Relaxed structures: Ba2TiRuO6

Biaxial strain was applied to Ba2TiRuO6 in the (001) plane. Positive strain is tensile. Indices refer to the conventional cell of the ordered crystal (Amm2). On the cubic axes of the simpler crystal in which Ti and Ru aren't told apart, (001) is of the type {110}. The atoms and the rest of the lattice relaxed, so that the only stress is the imposed one.

Ba2TiRuO6 (Amm2), +1.5% biaxial strain in the (001) plane, spin-polarized, relaxed in PBE (Quantum ESPRESSO):
{"group": "Amm2", "cell": {"a": 8.228, "b": 5.77, "c": 5.645}, "sites": [["Ba", "4c", 0.2492, 0, 0.9976], ["O", "4c", 0.2461, 0, 0.4924], ["O", "4d", 0, 0.246, 0.7334], ["O", "4e", 0.5, 0.2498, 0.7445], ["Ru", "2b", 0.5, 0, 0.4941], ["Ti", "2a", 0, 0, 0.5123]]}
